Relaxed structures: Sr2Mg4InGe3

One point defect at a time was put into Sr2Mg4InGe3: Ge-on-Mg antisite (site 2 of 3); Ge vacancy (4-fold site); Mg-on-Ge antisite (4-fold site). The perfect cell has 30 atoms. Its lattice was held, and the atoms relaxed.

Sr2Mg4InGe3 (P-4m2), relaxed in r2SCAN:
{"group": "P-4m2", "cell": {"a": 4.574, "c": 11.637}, "sites": [["Ge", "1d", 0, 0, 0.5], ["Ge", "2g", 0, 0.5, 0.1326], ["In", "1c", 0.5, 0.5, 0.5], ["Mg", "1a", 0, 0, 0], ["Mg", "1b", 0.5, 0.5, 0], ["Mg", "2g", 0, 0.5, 0.3562], ["Sr", "2g", 0, 0.5, 0.7574]]}

Sr2Mg4InGe3 (P-4m2), relaxed in PBEsol:
{"group": "P-4m2", "cell": {"a": 4.533, "c": 11.636}, "sites": [["Ge", "1d", 0, 0, 0.5], ["Ge", "2g", 0, 0.5, 0.1336], ["In", "1c", 0.5, 0.5, 0.5], ["Mg", "1a", 0, 0, 0], ["Mg", "1b", 0.5, 0.5, 0], ["Mg", "2g", 0, 0.5, 0.3563], ["Sr", "2g", 0, 0.5, 0.7572]]}

Sr2Mg4InGe3 (P-4m2), relaxed in r2SCAN+D3(BJ):
{"group": "P-4m2", "cell": {"a": 4.539, "c": 11.569}, "sites": [["Ge", "1d", 0, 0, 0.5], ["Ge", "2g", 0, 0.5, 0.1328], ["In", "1c", 0.5, 0.5, 0.5], ["Mg", "1a", 0, 0, 0], ["Mg", "1b", 0.5, 0.5, 0], ["Mg", "2g", 0, 0.5, 0.356], ["Sr", "2g", 0, 0.5, 0.7573]]}

A neutral Ge-on-Mg antisite (site 2 of 3) in Sr2Mg4InGe3 (P-4m2), 30-atom cell, relaxed in r2SCAN:
{"group": "C222", "cell": {"a": 6.468, "b": 19.405, "c": 11.637}, "sites": [["Ge", "2b", 0, 0.5, 0], ["Ge", "2d", 0, 0, 0.5], ["Ge", "4h", 0, 0.3343, 0.5], ["Ge", "4k", 0.25, 0.25, 0.1355], ["Ge", "8l", 0.2432, 0.4185, 0.8696], ["In", "2c", 0, 0.5, 0.5], ["In", "4h", 0, 0.1645, 0.5], ["Mg", "2a", 0, 0, 0], ["Mg", "4g", 0, 0.1671, 0], ["Mg", "4g", 0, 0.3312, 0], ["Mg", "4k", 0.25, 0.25, 0.3621], ["Mg", "8l", 0.2488, 0.4181, 0.6409], ["Sr", "4k", 0.25, 0.25, 0.7478], ["Sr", "8l", 0.2469, 0.4165, 0.2484]]}

A neutral Ge-on-Mg antisite (site 2 of 3) in Sr2Mg4InGe3 (P-4m2), 30-atom cell, relaxed in PBEsol:
{"group": "C222", "cell": {"a": 6.41, "b": 19.231, "c": 11.636}, "sites": [["Ge", "2b", 0, 0.5, 0], ["Ge", "2d", 0, 0, 0.5], ["Ge", "4h", 0, 0.3342, 0.5], ["Ge", "4k", 0.25, 0.25, 0.136], ["Ge", "8l", 0.2444, 0.418, 0.8686], ["In", "2c", 0, 0.5, 0.5], ["In", "4h", 0, 0.1649, 0.5], ["Mg", "2a", 0, 0, 0], ["Mg", "4g", 0, 0.1671, 0], ["Mg", "4g", 0, 0.3316, 0], ["Mg", "4k", 0.25, 0.25, 0.3608], ["Mg", "8l", 0.249, 0.4179, 0.642], ["Sr", "4k", 0.25, 0.25, 0.7509], ["Sr", "8l", 0.2479, 0.4166, 0.2462]]}

A neutral Ge-on-Mg antisite (site 2 of 3) in Sr2Mg4InGe3 (P-4m2), 30-atom cell, relaxed in r2SCAN+D3(BJ):
{"group": "C222", "cell": {"a": 6.42, "b": 19.259, "c": 11.569}, "sites": [["Ge", "2b", 0, 0.5, 0], ["Ge", "2d", 0, 0, 0.5], ["Ge", "4h", 0, 0.3342, 0.5], ["Ge", "4k", 0.25, 0.25, 0.1356], ["Ge", "8l", 0.2433, 0.4185, 0.8694], ["In", "2c", 0, 0.5, 0.5], ["In", "4h", 0, 0.1646, 0.5], ["Mg", "2a", 0, 0, 0], ["Mg", "4g", 0, 0.1671, 0], ["Mg", "4g", 0, 0.3312, 0], ["Mg", "4k", 0.25, 0.25, 0.3617], ["Mg", "8l", 0.2487, 0.418, 0.6412], ["Sr", "4k", 0.25, 0.25, 0.7481], ["Sr", "8l", 0.2474, 0.4165, 0.2484]]}

A neutral Ge vacancy (4-fold site) in Sr2Mg4InGe3 (P-4m2), 30-atom cell, relaxed in r2SCAN:
{"group": "C222", "cell": {"a": 6.468, "b": 19.405, "c": 11.637}, "sites": [["Ge", "4h", 0, 0.3281, 0.5], ["Ge", "4k", 0.25, 0.25, 0.1305], ["Ge", "8l", 0.2486, 0.0829, 0.8643], ["In", "2c", 0, 0.5, 0.5], ["In", "4h", 0, 0.1702, 0.5], ["Mg", "2a", 0, 0, 0], ["Mg", "2b", 0, 0.5, 0], ["Mg", "4g", 0, 0.1657, 0], ["Mg", "4g", 0, 0.3333, 0], ["Mg", "4k", 0.25, 0.25, 0.3527], ["Mg", "8l", 0.2496, 0.4157, 0.6365], ["Sr", "4k", 0.25, 0.25, 0.7563], ["Sr", "8l", 0.2412, 0.4159, 0.2418]]}

A neutral Ge vacancy (4-fold site) in Sr2Mg4InGe3 (P-4m2), 30-atom cell, relaxed in PBEsol:
{"group": "C222", "cell": {"a": 6.41, "b": 19.231, "c": 11.636}, "sites": [["Ge", "4h", 0, 0.3301, 0.5], ["Ge", "4k", 0.25, 0.25, 0.1311], ["Ge", "8l", 0.2483, 0.0829, 0.8626], ["In", "2c", 0, 0.5, 0.5], ["In", "4h", 0, 0.1715, 0.5], ["Mg", "2a", 0, 0, 0], ["Mg", "2b", 0, 0.5, 0], ["Mg", "4g", 0, 0.1653, 0], ["Mg", "4g", 0, 0.3334, 0], ["Mg", "4k", 0.25, 0.25, 0.3525], ["Mg", "8l", 0.2382, 0.0813, 0.6349], ["Sr", "4k", 0.25, 0.25, 0.7553], ["Sr", "8l", 0.2354, 0.4153, 0.241]]}

A neutral Ge vacancy (4-fold site) in Sr2Mg4InGe3 (P-4m2), 30-atom cell, relaxed in r2SCAN+D3(BJ):
{"group": "C222", "cell": {"a": 6.42, "b": 19.259, "c": 11.569}, "sites": [["Ge", "4h", 0, 0.3284, 0.5], ["Ge", "4k", 0.25, 0.25, 0.1305], ["Ge", "8l", 0.2485, 0.0829, 0.864], ["In", "2c", 0, 0.5, 0.5], ["In", "4h", 0, 0.1704, 0.5], ["Mg", "2a", 0, 0, 0], ["Mg", "2b", 0, 0.5, 0], ["Mg", "4g", 0, 0.1656, 0], ["Mg", "4g", 0, 0.3334, 0], ["Mg", "4k", 0.25, 0.25, 0.3523], ["Mg", "8l", 0.2481, 0.0837, 0.6363], ["Sr", "4k", 0.25, 0.25, 0.7563], ["Sr", "8l", 0.2404, 0.4158, 0.2419]]}

A neutral Mg-on-Ge antisite (4-fold site) in Sr2Mg4InGe3 (P-4m2), 30-atom cell, relaxed in r2SCAN:
{"group": "C222", "cell": {"a": 6.468, "b": 19.405, "c": 11.637}, "sites": [["Ge", "4h", 0, 0.334, 0.5], ["Ge", "4k", 0.25, 0.25, 0.137], ["Ge", "8l", 0.2497, 0.4159, 0.8714], ["In", "2c", 0, 0.5, 0.5], ["In", "4h", 0, 0.1574, 0.5], ["Mg", "2a", 0, 0, 0], ["Mg", "2b", 0, 0.5, 0], ["Mg", "2d", 0, 0, 0.5], ["Mg", "4g", 0, 0.1683, 0], ["Mg", "4g", 0, 0.3322, 0], ["Mg", "4k", 0.25, 0.25, 0.3654], ["Mg", "8l", 0.2303, 0.4132, 0.6504], ["Sr", "4k", 0.25, 0.25, 0.7543], ["Sr", "8l", 0.244, 0.0854, 0.2359]]}

A neutral Mg-on-Ge antisite (4-fold site) in Sr2Mg4InGe3 (P-4m2), 30-atom cell, relaxed in PBEsol:
{"group": "C222", "cell": {"a": 6.41, "b": 19.231, "c": 11.636}, "sites": [["Ge", "4h", 0, 0.3339, 0.5], ["Ge", "4k", 0.25, 0.25, 0.1376], ["Ge", "8l", 0.25, 0.416, 0.8701], ["In", "2c", 0, 0.5, 0.5], ["In", "4h", 0, 0.1587, 0.5], ["Mg", "2a", 0, 0, 0], ["Mg", "2b", 0, 0.5, 0], ["Mg", "2d", 0, 0, 0.5], ["Mg", "4g", 0, 0.1682, 0], ["Mg", "4g", 0, 0.3323, 0], ["Mg", "4k", 0.25, 0.25, 0.3641], ["Mg", "8l", 0.2319, 0.4134, 0.6498], ["Sr", "4k", 0.25, 0.25, 0.7549], ["Sr", "8l", 0.2447, 0.0852, 0.2365]]}

A neutral Mg-on-Ge antisite (4-fold site) in Sr2Mg4InGe3 (P-4m2), 30-atom cell, relaxed in r2SCAN+D3(BJ):
{"group": "C222", "cell": {"a": 6.42, "b": 19.259, "c": 11.569}, "sites": [["Ge", "4h", 0, 0.3336, 0.5], ["Ge", "4k", 0.25, 0.25, 0.137], ["Ge", "8l", 0.2498, 0.416, 0.8711], ["In", "2c", 0, 0.5, 0.5], ["In", "4h", 0, 0.1578, 0.5], ["Mg", "2a", 0, 0, 0], ["Mg", "2b", 0, 0.5, 0], ["Mg", "2d", 0, 0, 0.5], ["Mg", "4g", 0, 0.1682, 0], ["Mg", "4g", 0, 0.3323, 0], ["Mg", "4k", 0.25, 0.25, 0.3645], ["Mg", "8l", 0.2305, 0.4131, 0.6503], ["Sr", "4k", 0.25, 0.25, 0.7545], ["Sr", "8l", 0.2443, 0.0852, 0.2362]]}
